Relaxed structures: SiSSe

In SiSSe, a fraction x of the Si atoms was replaced by Ge. Every composition used one cell of 12 atoms with 4 of these sites, and the atoms and the lattice relaxed.

SiSSe (Cmmm), relaxed in LDA (CP2K):
{"group": "Cmmm", "cell": {"a": 8.2, "b": 9.781, "c": 3.468}, "sites": [["S", "4g", 0.1965, 0, 0], ["Se", "4j", 0, 0.2931, 0.5], ["Si", "4i", 0, 0.1413, 0]]}

Si3GeS4Se4 (Imm2), relaxed in rVV10 (our DFT code):
{"group": "Imm2", "cell": {"a": 7.186, "b": 8.39, "c": 10.053}, "sites": [["Ge", "2a", 0, 0, 0.1452], ["S", "4d", 0, 0.1989, 0.9921], ["S", "4d", 0, 0.3057, 0.5012], ["Se", "4c", 0.2403, 0.5, 0.7963], ["Se", "4c", 0.2475, 0.5, 0.209], ["Si", "2a", 0, 0, 0.8561], ["Si", "2b", 0, 0.5, 0.3597], ["Si", "2b", 0, 0.5, 0.6419]]}

Si3GeS4Se4 (Imm2), relaxed in HSE06+D3(BJ) (our DFT code):
{"group": "Imm2", "cell": {"a": 7.008, "b": 8.154, "c": 9.95}, "sites": [["Ge", "2a", 0, 0, 0.1433], ["S", "4d", 0, 0.2011, 0.9934], ["S", "4d", 0, 0.3028, 0.5009], ["Se", "4c", 0.2415, 0.5, 0.7925], ["Se", "4c", 0.2479, 0.5, 0.2121], ["Si", "2a", 0, 0, 0.8578], ["Si", "2b", 0, 0.5, 0.361], ["Si", "2b", 0, 0.5, 0.6403]]}

SiGeS2Se2 (Imma), relaxed in rVV10 (our DFT code):
{"group": "Imma", "cell": {"a": 7.249, "b": 8.31, "c": 10.186}, "sites": [["Ge", "4e", 0, 0.25, 0.6068], ["S", "8h", 0, 0.0498, 0.7592], ["Se", "8i", 0.2429, 0.25, 0.0442], ["Si", "4e", 0, 0.25, 0.8941]]}

SiGeS2Se2 (Imma), relaxed in HSE06+D3(BJ) (our DFT code):
{"group": "Imma", "cell": {"a": 7.062, "b": 8.11, "c": 10.062}, "sites": [["Ge", "4e", 0, 0.25, 0.8917], ["S", "8h", 0, 0.0483, 0.7424], ["Se", "8i", 0.2437, 0.25, 0.4592], ["Si", "4e", 0, 0.25, 0.6077]]}

SiGeS2Se2 (Imma), relaxed in LDA (CP2K):
{"group": "Imma", "cell": {"a": 7.034, "b": 8.047, "c": 9.966}, "sites": [["Ge", "4e", 0, 0.25, 0.8931], ["S", "8h", 0, 0.0471, 0.7428], ["Se", "8i", 0.2443, 0.25, 0.4553], ["Si", "4e", 0, 0.25, 0.6067]]}

SiGe3S4Se4 (Imm2), relaxed in rVV10 (our DFT code):
{"group": "Imm2", "cell": {"a": 7.319, "b": 8.227, "c": 10.285}, "sites": [["Ge", "2a", 0, 0, 0.1452], ["Ge", "2a", 0, 0, 0.8528], ["Ge", "2b", 0, 0.5, 0.3565], ["S", "4d", 0, 0.207, 0.9986], ["S", "4d", 0, 0.2982, 0.508], ["Se", "4c", 0.2404, 0.5, 0.7926], ["Se", "4c", 0.2474, 0.5, 0.202], ["Si", "2b", 0, 0.5, 0.6427]]}

SiGe3S4Se4 (Imm2), relaxed in HSE06+D3(BJ) (our DFT code):
{"group": "Imm2", "cell": {"a": 7.121, "b": 8.053, "c": 10.155}, "sites": [["Ge", "2a", 0, 0, 0.1436], ["Ge", "2a", 0, 0, 0.855], ["Ge", "2b", 0, 0.5, 0.3583], ["S", "4d", 0, 0.2069, 0.999], ["S", "4d", 0, 0.2973, 0.5067], ["Se", "4c", 0.2416, 0.5, 0.7892], ["Se", "4c", 0.2477, 0.5, 0.2061], ["Si", "2b", 0, 0.5, 0.6411]]}

GeSSe (Cmmm), relaxed in r2SCAN+D3(BJ) (our DFT code):
{"group": "Cmmm", "cell": {"a": 8.309, "b": 10.347, "c": 3.616}, "sites": [["Ge", "4i", 0, 0.1428, 0], ["S", "4g", 0.201, 0, 0], ["Se", "4j", 0, 0.2904, 0.5]]}

GeSSe (Cmmm), relaxed in rVV10 (our DFT code):
{"group": "Cmmm", "cell": {"a": 8.147, "b": 10.382, "c": 3.693}, "sites": [["Ge", "4i", 0, 0.1457, 0], ["S", "4g", 0.2086, 0, 0], ["Se", "4j", 0, 0.2966, 0.5]]}

GeSSe (Cmmm), relaxed in HSE06+D3(BJ) (our DFT code):
{"group": "Cmmm", "cell": {"a": 8.011, "b": 10.235, "c": 3.589}, "sites": [["Ge", "4i", 0, 0.1439, 0], ["S", "4g", 0.2076, 0, 0], ["Se", "4j", 0, 0.2928, 0.5]]}

GeSSe (Cmmm), relaxed in LDA (CP2K):
{"group": "Cmmm", "cell": {"a": 7.918, "b": 10.087, "c": 3.568}, "sites": [["Ge", "4i", 0, 0.1454, 0], ["S", "4g", 0.2095, 0, 0], ["Se", "4j", 0, 0.2977, 0.5]]}
